Relaxed structures: SnPb2Si3Ge6

Biaxial strain was applied to SnPb2Si3Ge6 in the (0001) plane. Positive strain is tensile. The atoms and the rest of the lattice relaxed, so that the only stress is the imposed one.

SnPb2Si3Ge6 (P31m), relaxed in WC (GPAW):
{"group": "P31m", "cell": {"a": 7.177, "c": 6.89}, "sites": [["Ge", "3c", 0, 0.6684, 0.9426], ["Ge", "3c", 0, 0.673, 0.5835], ["Pb", "2b", "1/3", "2/3", 0.4285], ["Si", "1a", 0, 0, 0.0514], ["Si", "2b", "1/3", "2/3", 0.0416], ["Sn", "1a", 0, 0, 0.4303]]}

SnPb2Si3Ge6 (P31m), relaxed in MS2 (VASP):
{"group": "P31m", "cell": {"a": 7.175, "c": 6.911}, "sites": [["Ge", "3c", 0, 0.6685, 0.9421], ["Ge", "3c", 0, 0.6735, 0.5841], ["Pb", "2b", "1/3", "2/3", 0.4297], ["Si", "1a", 0, 0, 0.051], ["Si", "2b", "1/3", "2/3", 0.0404], ["Sn", "1a", 0, 0, 0.4303]]}

SnPb2Si3Ge6 (P31m), -0.8% biaxial strain in the (0001) plane, relaxed in r2SCAN (our DFT code):
{"group": "P31m", "cell": {"a": 7.133, "c": 6.922}, "sites": [["Ge", "3c", 0, 0.6685, 0.9414], ["Ge", "3c", 0, 0.6731, 0.585], ["Pb", "2b", "1/3", "2/3", 0.4278], ["Si", "1a", 0, 0, 0.0517], ["Si", "2b", "1/3", "2/3", 0.0415], ["Sn", "1a", 0, 0, 0.4303]]}

SnPb2Si3Ge6 (P31m), -0.8% biaxial strain in the (0001) plane, relaxed in PBEsol (our DFT code):
{"group": "P31m", "cell": {"a": 7.114, "c": 6.911}, "sites": [["Ge", "3c", 0, 0.6685, 0.9423], ["Ge", "3c", 0, 0.6732, 0.5856], ["Pb", "2b", "1/3", "2/3", 0.4269], ["Si", "1a", 0, 0, 0.0514], ["Si", "2b", "1/3", "2/3", 0.0412], ["Sn", "1a", 0, 0, 0.429]]}

SnPb2Si3Ge6 (P31m), -0.8% biaxial strain in the (0001) plane, relaxed in MS2 (VASP):
{"group": "P31m", "cell": {"a": 7.118, "c": 6.931}, "sites": [["Ge", "3c", 0, 0.6685, 0.9417], ["Ge", "3c", 0, 0.6735, 0.5851], ["Pb", "2b", "1/3", "2/3", 0.4285], ["Si", "1a", 0, 0, 0.0515], ["Si", "2b", "1/3", "2/3", 0.0408], ["Sn", "1a", 0, 0, 0.4294]]}

SnPb2Si3Ge6 (P31m), -1.6% biaxial strain in the (0001) plane, relaxed in r2SCAN (our DFT code):
{"group": "P31m", "cell": {"a": 7.076, "c": 6.941}, "sites": [["Ge", "3c", 0, 0.6685, 0.9411], ["Ge", "3c", 0, 0.673, 0.5862], ["Pb", "2b", "1/3", "2/3", 0.4266], ["Si", "1a", 0, 0, 0.0522], ["Si", "2b", "1/3", "2/3", 0.0418], ["Sn", "1a", 0, 0, 0.4294]]}

SnPb2Si3Ge6 (P31m), -1.6% biaxial strain in the (0001) plane, relaxed in PBEsol (our DFT code):
{"group": "P31m", "cell": {"a": 7.056, "c": 6.932}, "sites": [["Ge", "3c", 0, 0.6685, 0.9418], ["Ge", "3c", 0, 0.6731, 0.5867], ["Pb", "2b", "1/3", "2/3", 0.4256], ["Si", "1a", 0, 0, 0.0519], ["Si", "2b", "1/3", "2/3", 0.0416], ["Sn", "1a", 0, 0, 0.4281]]}

SnPb2Si3Ge6 (P31m), -1.6% biaxial strain in the (0001) plane, relaxed in MS2 (VASP):
{"group": "P31m", "cell": {"a": 7.061, "c": 6.955}, "sites": [["Ge", "3c", 0, 0.6686, 0.941], ["Ge", "3c", 0, 0.6734, 0.5862], ["Pb", "2b", "1/3", "2/3", 0.4273], ["Si", "1a", 0, 0, 0.0523], ["Si", "2b", "1/3", "2/3", 0.0414], ["Sn", "1a", 0, 0, 0.4285]]}

SnPb2Si3Ge6 (P31m), -2.4% biaxial strain in the (0001) plane, relaxed in r2SCAN (our DFT code):
{"group": "P31m", "cell": {"a": 7.018, "c": 6.963}, "sites": [["Ge", "3c", 0, 0.6685, 0.9403], ["Ge", "3c", 0, 0.6731, 0.5871], ["Pb", "2b", "1/3", "2/3", 0.4256], ["Si", "1a", 0, 0, 0.0529], ["Si", "2b", "1/3", "2/3", 0.0426], ["Sn", "1a", 0, 0, 0.4285]]}

SnPb2Si3Ge6 (P31m), -2.4% biaxial strain in the (0001) plane, relaxed in PBEsol (our DFT code):
{"group": "P31m", "cell": {"a": 6.999, "c": 6.961}, "sites": [["Ge", "3c", 0, 0.6686, 0.9416], ["Ge", "3c", 0, 0.6732, 0.5882], ["Pb", "2b", "1/3", "2/3", 0.4239], ["Si", "1a", 0, 0, 0.0524], ["Si", "2b", "1/3", "2/3", 0.0419], ["Sn", "1a", 0, 0, 0.4266]]}

SnPb2Si3Ge6 (P31m), -2.4% biaxial strain in the (0001) plane, relaxed in WC (GPAW):
{"group": "P31m", "cell": {"a": 7.004, "c": 6.964}, "sites": [["Ge", "3c", 0, 0.6686, 0.9414], ["Ge", "3c", 0, 0.673, 0.5874], ["Pb", "2b", "1/3", "2/3", 0.4242], ["Si", "1a", 0, 0, 0.053], ["Si", "2b", "1/3", "2/3", 0.0428], ["Sn", "1a", 0, 0, 0.4267]]}

SnPb2Si3Ge6 (P31m), -2.4% biaxial strain in the (0001) plane, relaxed in MS2 (VASP):
{"group": "P31m", "cell": {"a": 7.003, "c": 7.001}, "sites": [["Ge", "3c", 0, 0.6687, 0.9402], ["Ge", "3c", 0, 0.6736, 0.5878], ["Pb", "2b", "1/3", "2/3", 0.4254], ["Si", "1a", 0, 0, 0.0534], ["Si", "2b", "1/3", "2/3", 0.0425], ["Sn", "1a", 0, 0, 0.4267]]}

SnPb2Si3Ge6 (P31m), -2.4% biaxial strain in the (0001) plane, relaxed in LDA (CP2K):
{"group": "P31m", "cell": {"a": 6.898, "c": 6.826}, "sites": [["Ge", "3c", 0, 0.668, 0.9394], ["Ge", "3c", 0, 0.6715, 0.5841], ["Pb", "2b", "1/3", "2/3", 0.4278], ["Si", "1a", 0, 0, 0.0532], ["Si", "2b", "1/3", "2/3", 0.046], ["Sn", "1a", 0, 0, 0.4287]]}

SnPb2Si3Ge6 (P31m), -2.4% biaxial strain in the (0001) plane, other dimensions held, relaxed in r2SCAN (our DFT code):
{"group": "P31m", "cell": {"a": 7.018, "c": 6.907}, "sites": [["Ge", "3c", 0, 0.6684, 0.9408], ["Ge", "3c", 0, 0.673, 0.5865], ["Pb", "2b", "1/3", "2/3", 0.426], ["Si", "1a", 0, 0, 0.0524], ["Si", "2b", "1/3", "2/3", 0.0424], ["Sn", "1a", 0, 0, 0.4288]]}

SnPb2Si3Ge6 (P31m), -2.4% biaxial strain in the (0001) plane, other dimensions held, relaxed in PBEsol (our DFT code):
{"group": "P31m", "cell": {"a": 6.999, "c": 6.89}, "sites": [["Ge", "3c", 0, 0.6686, 0.9422], ["Ge", "3c", 0, 0.673, 0.5874], ["Pb", "2b", "1/3", "2/3", 0.4246], ["Si", "1a", 0, 0, 0.0519], ["Si", "2b", "1/3", "2/3", 0.0413], ["Sn", "1a", 0, 0, 0.4275]]}

SnPb2Si3Ge6 (P31m), -2.4% biaxial strain in the (0001) plane, other dimensions held, relaxed in MS2 (VASP):
{"group": "P31m", "cell": {"a": 7.003, "c": 6.909}, "sites": [["Ge", "3c", 0, 0.6685, 0.9415], ["Ge", "3c", 0, 0.6734, 0.5871], ["Pb", "2b", "1/3", "2/3", 0.4261], ["Si", "1a", 0, 0, 0.0521], ["Si", "2b", "1/3", "2/3", 0.0413], ["Sn", "1a", 0, 0, 0.4275]]}
